Relaxed structures: Ru3Te8

One point defect at a time was put into Ru3Te8: Ru vacancy; Ru interstitial; O interstitial. The perfect cell has 33 atoms. Its lattice was held, and the atoms relaxed.

Ru3Te8 (R-3), relaxed in r2SCAN:
{"group": "R-3", "cell": {"a": 9.34, "c": 10.926}, "sites": [["Ru", "9d", 0, 0.5, 0.5], ["Te", "6c", 0, 0, 0.1291], ["Te", "18f", 0.003, 0.2612, 0.3766]]}

Ru3Te8 (R-3), relaxed in PBEsol:
{"group": "R-3", "cell": {"a": 9.224, "c": 10.676}, "sites": [["Ru", "9d", 0, 0.5, 0.5], ["Te", "6c", 0, 0, 0.1313], ["Te", "18f", 0, 0.2555, 0.6185]]}

Ru3Te8 (R-3), relaxed in r2SCAN+rVV10:
{"group": "R-3", "cell": {"a": 9.291, "c": 10.817}, "sites": [["Ru", "9d", 0, 0.5, 0.5], ["Te", "6c", 0, 0, 0.1296], ["Te", "18f", 0.0024, 0.7436, 0.3787]]}

A neutral Ru vacancy in Ru3Te8 (R-3), 33-atom cell, relaxed in r2SCAN:
{"group": "P-1", "cell": {"a": 9.34, "b": 9.34, "c": 10.926, "alpha": 90.0, "beta": 90.0, "gamma": 120.0}, "sites": [["Ru", "1b", 0, 0, 0.5], ["Ru", "1g", 0, 0.5, 0.5], ["Ru", "2i", 0.1689, 0.8354, 0.835], ["Ru", "2i", 0.3365, 0.1673, 0.1679], ["Ru", "2i", 0.3414, 0.6672, 0.1681], ["Te", "2i", 0.0947, 0.9302, 0.0415], ["Te", "2i", 0.1048, 0.6735, 0.2939], ["Te", "2i", 0.1527, 0.3279, 0.4637], ["Te", "2i", 0.1661, 0.3313, 0.2065], ["Te", "2i", 0.1709, 0.0732, 0.7058], ["Te", "2i", 0.1718, 0.5954, 0.9549], ["Te", "2i", 0.2468, 0.7363, 0.6238], ["Te", "2i", 0.2471, 0.0056, 0.3787], ["Te", "2i", 0.3972, 0.5815, 0.7533], ["Te", "2i", 0.4203, 0.3331, 0.9565], ["Te", "2i", 0.4933, 0.301, 0.6338], ["Te", "2i", 0.4993, 0.0032, 0.8695]]}

A neutral Ru vacancy in Ru3Te8 (R-3), 33-atom cell, relaxed in PBEsol:
{"group": "P-1", "cell": {"a": 9.224, "b": 9.224, "c": 10.676, "alpha": 90.0, "beta": 90.0, "gamma": 120.0}, "sites": [["Ru", "1a", 0, 0, 0], ["Ru", "1e", 0.5, 0.5, 0], ["Ru", "2i", 0.1657, 0.3365, 0.3313], ["Ru", "2i", 0.1728, 0.8345, 0.3315], ["Ru", "2i", 0.3321, 0.6683, 0.6688], ["Te", "2i", 0.0029, 0.5035, 0.3667], ["Te", "2i", 0.0073, 0.7579, 0.8834], ["Te", "2i", 0.0732, 0.1679, 0.7867], ["Te", "2i", 0.0802, 0.9067, 0.5492], ["Te", "2i", 0.2557, 0.5047, 0.8838], ["Te", "2i", 0.3086, 0.8078, 0.1279], ["Te", "2i", 0.3237, 0.9238, 0.7523], ["Te", "2i", 0.3259, 0.1712, 0.0324], ["Te", "2i", 0.332, 0.4247, 0.5458], ["Te", "2i", 0.3342, 0.1694, 0.2949], ["Te", "2i", 0.4118, 0.5793, 0.2126], ["Te", "2i", 0.4131, 0.8305, 0.4537]]}

A neutral Ru vacancy in Ru3Te8 (R-3), 33-atom cell, relaxed in r2SCAN+rVV10:
{"group": "P-1", "cell": {"a": 9.291, "b": 9.291, "c": 10.817, "alpha": 90.0, "beta": 90.0, "gamma": 120.0}, "sites": [["Ru", "1c", 0, 0.5, 0], ["Ru", "1e", 0.5, 0.5, 0], ["Ru", "2i", 0.1667, 0.8403, 0.6684], ["Ru", "2i", 0.3324, 0.1641, 0.3323], ["Ru", "2i", 0.3354, 0.6695, 0.3339], ["Te", "2i", 0.0799, 0.898, 0.2505], ["Te", "2i", 0.0934, 0.6723, 0.4526], ["Te", "2i", 0.167, 0.0807, 0.545], ["Te", "2i", 0.1688, 0.3344, 0.2939], ["Te", "2i", 0.1714, 0.3458, 0.0353], ["Te", "2i", 0.1721, 0.601, 0.791], ["Te", "2i", 0.1986, 0.0048, 0.8695], ["Te", "2i", 0.2395, 0.7495, 0.1203], ["Te", "2i", 0.424, 0.3296, 0.7917], ["Te", "2i", 0.4282, 0.5933, 0.5431], ["Te", "2i", 0.4948, 0.2517, 0.1194], ["Te", "2i", 0.4969, 0.0003, 0.6311]]}

A neutral Ru interstitial in Ru3Te8 (R-3), 33-atom cell, relaxed in r2SCAN:
{"group": "P-3", "cell": {"a": 9.34, "c": 10.926}, "sites": [["Ru", "1b", 0, 0, 0.5], ["Ru", "3f", 0, 0.5, 0.5], ["Ru", "6g", 0.1659, 0.8331, 0.1656], ["Te", "2c", 0, 0, 0.1283], ["Te", "2d", "1/3", "2/3", 0.2046], ["Te", "2d", "1/3", "2/3", 0.4628], ["Te", "6g", 0.0028, 0.252, 0.6234], ["Te", "6g", 0.0717, 0.4082, 0.9574], ["Te", "6g", 0.0746, 0.6655, 0.7117]]}

A neutral Ru interstitial in Ru3Te8 (R-3), 33-atom cell, relaxed in PBEsol:
{"group": "P-3", "cell": {"a": 9.224, "c": 10.676}, "sites": [["Ru", "1b", 0, 0, 0.5], ["Ru", "3f", 0, 0.5, 0.5], ["Ru", "6g", 0.1657, 0.8323, 0.165], ["Te", "2c", 0, 0, 0.1306], ["Te", "2d", "1/3", "2/3", 0.2016], ["Te", "2d", "1/3", "2/3", 0.465], ["Te", "6g", 0.0003, 0.7492, 0.378], ["Te", "6g", 0.076, 0.6631, 0.7161], ["Te", "6g", 0.0777, 0.4114, 0.9528]]}

A neutral Ru interstitial in Ru3Te8 (R-3), 33-atom cell, relaxed in r2SCAN+rVV10:
{"group": "P-3", "cell": {"a": 9.291, "c": 10.817}, "sites": [["Ru", "1b", 0, 0, 0.5], ["Ru", "3f", 0, 0.5, 0.5], ["Ru", "6g", 0.1657, 0.8327, 0.1653], ["Te", "2c", 0, 0, 0.1287], ["Te", "2d", "1/3", "2/3", 0.2037], ["Te", "2d", "1/3", "2/3", 0.4633], ["Te", "6g", 0.002, 0.2518, 0.623], ["Te", "6g", 0.0744, 0.4104, 0.9553], ["Te", "6g", 0.076, 0.6653, 0.7137]]}

A neutral O interstitial in Ru3Te8 (R-3), 33-atom cell, relaxed in r2SCAN:
34
Lattice="-9.3402 0 0 4.6701 -8.0889 0 0 0 10.9258" pbc="T T T"
Te -5.898 -4.821 0.521
Te -2.27 -2.774 0.516
Te -5.9 -0.659 0.506
Te -0.031 -0.049 1.457
Ru -2.401 -6.824 1.932
Ru 2.322 -6.775 1.852
Ru -0.007 -2.741 1.851
Te -0.023 -5.443 2.27
Te -7.05 -2.847 3.129
Te -3.522 -4.886 3.236
Te -3.459 -0.655 3.192
Te -1.265 -2.156 4.109
Te -6.769 -0.2 4.122
Te 3.456 -6.065 4.199
Te 0.002 -5.421 5.093
Ru -2.337 -4.06 5.479
Ru 2.338 -4.06 5.49
O -8.226 -0.572 5.47
Ru -4.654 -0.036 5.516
Te -4.651 -2.731 5.909
Te -8.049 -2.151 6.821
Te -2.401 -0.001 6.845
Te -3.392 -5.957 6.937
Te -1.194 -7.475 7.816
Te 2.423 -5.436 7.818
Te -1.209 -3.3 7.779
Te -4.672 -2.716 8.738
Ru -2.344 -1.383 9.117
Ru -7.021 -1.338 9.087
Ru -4.668 -5.418 9.167
Te -0.007 -0.018 9.545
Te 1.178 -7.564 10.509
Te -2.397 -5.456 10.534
Te 1.229 -3.33 10.476

A neutral O interstitial in Ru3Te8 (R-3), 33-atom cell, relaxed in PBEsol:
34
Lattice="-9.2241 0 0 4.6121 -7.9883 0 0 0 10.6761" pbc="T T T"
Te -5.822 -0.694 0.526
Te -5.789 -4.742 0.571
Te -2.261 -2.711 0.56
Te -0.021 -0.048 1.451
Ru 2.301 -6.693 1.823
Ru 0 -2.7 1.828
Ru -2.346 -6.729 1.856
Te -0.013 -5.372 2.192
Te -6.927 -2.824 3.005
Te -3.458 -4.776 3.101
Te -3.421 -0.671 3.074
Te -6.662 -0.145 3.999
Te -1.192 -2.119 4.089
Te 3.426 -6.014 4.157
Te 0.01 -5.356 5.007
O -8.169 -0.484 5.299
Ru -6.909 -4.007 5.356
Ru -2.305 -4.023 5.367
Ru -4.582 -0.03 5.404
Te -4.594 -2.696 5.757
Te -7.996 -2.115 6.646
Te -2.329 -0.031 6.648
Te -3.415 -5.914 6.715
Te -1.172 -7.387 7.675
Te 2.343 -5.345 7.698
Te -1.224 -3.345 7.688
Te -4.628 -2.692 8.57
Ru -4.615 -5.36 8.949
Ru -2.321 -1.375 8.933
Ru -6.948 -1.338 8.884
Te -0.016 -0.029 9.308
Te 1.171 -7.413 10.215
Te -2.344 -5.394 10.223
Te 1.166 -3.313 10.189

A neutral O interstitial in Ru3Te8 (R-3), 33-atom cell, relaxed in r2SCAN+rVV10:
34
Lattice="-9.2912 0 0 4.6456 -8.0464 0 0 0 10.8173" pbc="T T T"
Te -5.858 -4.778 0.543
Te -2.271 -2.755 0.538
Te -5.863 -0.673 0.512
Te -0.028 -0.049 1.45
Ru 2.312 -6.739 1.835
Ru -0.004 -2.724 1.841
Ru -2.379 -6.786 1.905
Te -0.019 -5.413 2.242
Te -6.998 -2.827 3.08
Te -3.441 -0.667 3.139
Te -3.503 -4.837 3.177
Te -1.239 -2.132 4.1
Te -6.729 -0.176 4.074
Te 3.453 -6.047 4.182
Te 0.006 -5.393 5.05
Ru -2.322 -4.043 5.429
Ru 2.33 -4.039 5.431
O -8.2 -0.545 5.398
Ru -4.623 -0.034 5.467
Te -4.625 -2.716 5.847
Te -8.024 -2.136 6.746
Te -3.399 -5.942 6.84
Te -2.364 -0.01 6.757
Te -1.207 -3.315 7.736
Te -1.188 -7.431 7.751
Te 2.386 -5.406 7.766
Te -4.653 -2.707 8.658
Ru -2.334 -1.38 9.037
Ru -6.99 -1.337 8.998
Ru -4.644 -5.393 9.072
Te -0.01 -0.022 9.447
Te 1.201 -3.33 10.348
Te 1.165 -7.502 10.382
Te -2.372 -5.424 10.403
